Relaxed structures: AgCu2

The outermost plane of Ag on both faces of a (11-20) film of AgCu2 was replaced by Al, Rh or Pt. The film has 33 atoms in its cell. They relaxed, at the in-plane lattice that an earlier step gave it.

A (11-20) film of AgCu2, about 8 Å thick ({211} on the underlying cubic axes), relaxed in PBEsol:
33
Lattice="6.497 0 0 0 7.9513 0 0 0 20.6841" pbc="T T F"
Ag 2.192 5.756 6.567
Cu 2.047 0.434 6.719
Cu 2.168 3.129 6.744
Ag 6.455 1.833 7.152
Cu 0.02 4.436 7.376
Cu 0.06 7.054 7.356
Ag 4.347 0.357 7.92
Cu 4.359 3.16 8.01
Cu 4.363 5.683 8.045
Cu 2.198 4.431 8.811
Cu 2.224 7.061 8.841
Ag 2.199 1.789 8.909
Cu 0.004 3.093 9.534
Cu 6.489 0.436 9.566
Ag 6.482 5.774 9.573
Cu 4.331 1.699 10.342
Ag 4.331 4.32 10.342
Cu 4.331 7.127 10.342
Cu 2.174 0.436 11.118
Ag 2.181 5.774 11.111
Cu 2.162 3.093 11.15
Ag 6.464 1.789 11.775
Cu 6.439 7.061 11.843
Cu 6.465 4.431 11.874
Cu 4.3 5.683 12.64
Cu 4.304 3.16 12.675
Ag 4.315 0.357 12.764
Cu 2.146 4.436 13.308
Cu 2.106 7.054 13.328
Ag 2.207 1.833 13.532
Cu 6.495 3.129 13.94
Cu 0.119 0.434 13.965
Ag 6.471 5.756 14.117

A (11-20) film of AgCu2, about 8 Å thick ({211} on the underlying cubic axes), relaxed in r2SCAN:
33
Lattice="6.497 0 0 0 7.9513 0 0 0 20.6841" pbc="T T F"
Ag 2.226 5.756 6.497
Cu 2.074 0.439 6.673
Cu 2.209 3.123 6.703
Ag 6.472 1.841 7.079
Cu 0.046 4.441 7.348
Cu 0.094 7.051 7.33
Ag 4.372 0.356 7.887
Cu 4.383 3.169 7.983
Cu 4.381 5.678 8.016
Cu 2.212 4.438 8.775
Cu 2.242 7.052 8.812
Ag 2.209 1.79 8.888
Cu 0.01 3.084 9.522
Cu 6.496 0.438 9.567
Ag 6.485 5.774 9.567
Cu 4.331 1.69 10.342
Ag 4.331 4.312 10.342
Cu 4.331 7.134 10.342
Cu 2.167 0.438 11.118
Ag 2.177 5.774 11.117
Cu 2.156 3.084 11.162
Ag 6.454 1.79 11.796
Cu 6.451 4.438 11.909
Cu 6.421 7.052 11.872
Cu 4.279 3.169 12.701
Cu 4.282 5.678 12.668
Ag 4.29 0.356 12.797
Cu 2.12 4.441 13.336
Cu 2.071 7.051 13.354
Ag 2.191 1.841 13.606
Cu 0.092 0.439 14.011
Cu 6.454 3.123 13.982
Ag 6.437 5.756 14.187

A (11-20) film of AgCu2, about 8 Å thick ({211} on the underlying cubic axes), with Al for the outermost Ag, relaxed in PBEsol:
33
Lattice="6.497 0 0 0 7.9513 0 0 0 20.5495" pbc="T T F"
Cu 2.051 0.319 6.675
Cu 2.177 3.249 6.703
Al 2.078 5.751 6.706
Ag 6.488 1.828 7.049
Cu 6.489 4.435 7.295
Cu 0.029 7.037 7.257
Ag 4.355 0.375 7.852
Cu 4.367 3.136 7.944
Cu 4.282 5.675 7.954
Ag 2.189 1.792 8.819
Cu 2.173 4.42 8.806
Cu 2.229 7.078 8.82
Cu 6.487 0.458 9.485
Cu 6.487 3.074 9.452
Ag 6.472 5.787 9.477
Cu 4.331 1.705 10.275
Ag 4.331 4.322 10.275
Cu 4.331 7.141 10.275
Cu 2.175 0.458 11.065
Cu 2.175 3.074 11.098
Ag 2.191 5.787 11.072
Ag 6.473 1.792 11.73
Cu 6.489 4.42 11.743
Cu 6.433 7.078 11.73
Cu 4.296 3.136 12.605
Cu 4.381 5.675 12.596
Ag 4.308 0.375 12.698
Cu 2.174 4.435 13.255
Cu 2.137 7.037 13.293
Ag 2.175 1.828 13.501
Cu 6.485 3.249 13.846
Al 0.088 5.751 13.844
Cu 0.115 0.319 13.875

A (11-20) film of AgCu2, about 8 Å thick ({211} on the underlying cubic axes), with Al for the outermost Ag, relaxed in r2SCAN:
33
Lattice="6.497 0 0 0 7.9513 0 0 0 20.5495" pbc="T T F"
Cu 2.094 0.313 6.621
Cu 2.235 3.256 6.658
Al 2.114 5.75 6.655
Ag 0.025 1.834 6.981
Cu 0.072 7.033 7.225
Cu 0.029 4.44 7.264
Ag 4.391 0.371 7.818
Cu 4.405 3.14 7.921
Cu 4.301 5.664 7.91
Ag 2.207 1.793 8.79
Cu 2.186 4.427 8.775
Cu 2.25 7.069 8.79
Cu 0.003 3.069 9.447
Cu 0.001 0.463 9.491
Ag 6.474 5.792 9.467
Cu 4.331 1.702 10.275
Ag 4.331 4.319 10.275
Cu 4.331 7.152 10.275
Cu 2.164 0.463 11.058
Cu 2.163 3.069 11.103
Ag 2.188 5.792 11.083
Ag 6.456 1.793 11.76
Cu 6.476 4.427 11.774
Cu 6.412 7.069 11.76
Cu 4.258 3.14 12.629
Cu 4.362 5.664 12.639
Ag 4.272 0.371 12.732
Cu 2.136 4.44 13.285
Cu 2.094 7.033 13.325
Ag 2.141 1.834 13.568
Cu 0.072 0.313 13.928
Cu 6.427 3.256 13.892
Al 0.052 5.75 13.895

A (11-20) film of AgCu2, about 8 Å thick ({211} on the underlying cubic axes), with Rh for the outermost Ag, relaxed in PBEsol:
33
Lattice="6.497 0 0 0 7.9513 0 0 0 20.5495" pbc="T T F"
Cu 2.055 0.352 6.636
Cu 2.181 3.215 6.669
Rh 2.106 5.757 6.721
Ag 6.492 1.829 7.057
Cu 0.015 4.436 7.286
Cu 0.038 7.049 7.255
Ag 4.351 0.363 7.827
Cu 4.373 3.148 7.928
Cu 4.319 5.671 7.926
Ag 2.202 1.789 8.807
Cu 2.179 4.415 8.807
Cu 2.225 7.076 8.825
Cu 6.478 0.453 9.489
Cu 6.489 3.08 9.459
Ag 6.478 5.782 9.464
Cu 4.331 1.704 10.275
Ag 4.331 4.331 10.275
Cu 4.331 7.134 10.275
Cu 2.185 0.453 11.06
Cu 2.174 3.08 11.091
Ag 2.185 5.782 11.085
Ag 6.461 1.789 11.743
Cu 6.484 4.415 11.742
Cu 6.437 7.076 11.724
Cu 4.289 3.148 12.622
Cu 4.343 5.671 12.623
Ag 4.312 0.363 12.722
Cu 2.15 4.436 13.263
Cu 2.128 7.049 13.294
Ag 2.171 1.829 13.492
Rh 0.059 5.757 13.829
Cu 0.111 0.352 13.913
Cu 6.481 3.215 13.88

A (11-20) film of AgCu2, about 8 Å thick ({211} on the underlying cubic axes), with Rh for the outermost Ag, relaxed in r2SCAN:
33
Lattice="6.497 0 0 0 7.9513 0 0 0 20.5495" pbc="T T F"
Cu 2.093 0.36 6.576
Cu 2.233 3.21 6.617
Rh 2.15 5.758 6.657
Ag 0.022 1.836 6.992
Cu 0.083 7.044 7.227
Cu 0.054 4.444 7.258
Ag 4.385 0.356 7.789
Cu 4.409 3.155 7.899
Cu 4.346 5.661 7.884
Ag 2.219 1.789 8.774
Cu 2.195 4.424 8.767
Cu 2.247 7.064 8.789
Cu 6.489 0.456 9.501
Cu 0.006 3.074 9.459
Ag 6.48 5.785 9.46
Cu 4.331 1.697 10.275
Ag 4.331 4.323 10.275
Cu 4.331 7.146 10.275
Cu 2.173 0.456 11.049
Cu 2.16 3.074 11.091
Ag 2.182 5.785 11.089
Ag 6.443 1.789 11.775
Cu 6.468 4.424 11.782
Cu 6.415 7.064 11.76
Cu 4.254 3.155 12.651
Cu 4.316 5.661 12.666
Ag 4.278 0.356 12.761
Cu 2.112 4.444 13.291
Cu 2.083 7.044 13.322
Ag 2.143 1.836 13.558
Cu 6.43 3.21 13.933
Rh 0.016 5.758 13.893
Cu 0.073 0.36 13.974

A (11-20) film of AgCu2, about 8 Å thick ({211} on the underlying cubic axes), with Pt for the outermost Ag, relaxed in PBEsol:
33
Lattice="6.497 0 0 0 7.9513 0 0 0 20.5495" pbc="T T F"
Cu 2.081 0.355 6.615
Cu 2.202 3.21 6.651
Pt 2.115 5.755 6.708
Ag 0.012 1.824 7.062
Cu 0.045 7.061 7.25
Cu 0.019 4.426 7.28
Ag 4.369 0.363 7.84
Cu 4.394 3.146 7.936
Cu 4.35 5.669 7.906
Ag 2.213 1.789 8.794
Cu 2.184 4.4 8.808
Cu 2.227 7.093 8.825
Cu 6.489 0.454 9.5
Cu 0.002 3.082 9.469
Ag 6.474 5.783 9.473
Cu 4.331 1.706 10.275
Ag 4.331 4.334 10.275
Cu 4.331 7.136 10.275
Cu 2.174 0.454 11.05
Cu 2.164 3.082 11.081
Ag 2.188 5.783 11.076
Cu 6.479 4.4 11.741
Cu 6.435 7.093 11.724
Ag 6.449 1.789 11.756
Cu 4.268 3.146 12.613
Cu 4.313 5.669 12.643
Ag 4.294 0.363 12.709
Cu 2.146 4.426 13.269
Cu 2.121 7.061 13.3
Ag 2.154 1.824 13.488
Pt 0.051 5.755 13.841
Cu 0.085 0.355 13.935
Cu 6.46 3.21 13.898

A (11-20) film of AgCu2, about 8 Å thick ({211} on the underlying cubic axes), with Pt for the outermost Ag, relaxed in r2SCAN:
33
Lattice="6.497 0 0 0 7.9513 0 0 0 20.5495" pbc="T T F"
Cu 2.117 0.362 6.555
Cu 2.254 3.205 6.6
Pt 2.155 5.757 6.651
Ag 0.038 1.831 6.992
Cu 0.085 7.059 7.221
Cu 0.055 4.43 7.252
Ag 4.4 0.358 7.803
Cu 4.429 3.152 7.91
Cu 4.381 5.658 7.859
Ag 2.229 1.789 8.764
Cu 2.2 4.406 8.77
Cu 2.248 7.084 8.793
Cu 0.002 0.457 9.507
Cu 0.016 3.078 9.465
Ag 6.476 5.786 9.469
Cu 4.331 1.702 10.275
Ag 4.331 4.327 10.275
Cu 4.331 7.149 10.275
Cu 2.164 0.457 11.043
Cu 2.15 3.078 11.084
Ag 2.186 5.786 11.08
Ag 6.434 1.789 11.785
Cu 6.463 4.406 11.779
Cu 6.415 7.084 11.757
Cu 4.234 3.152 12.64
Ag 4.262 0.358 12.747
Cu 4.282 5.658 12.69
Cu 2.11 4.43 13.298
Cu 2.08 7.059 13.328
Ag 2.128 1.831 13.558
Cu 6.409 3.205 13.95
Pt 0.01 5.757 13.899
Cu 0.049 0.362 13.995
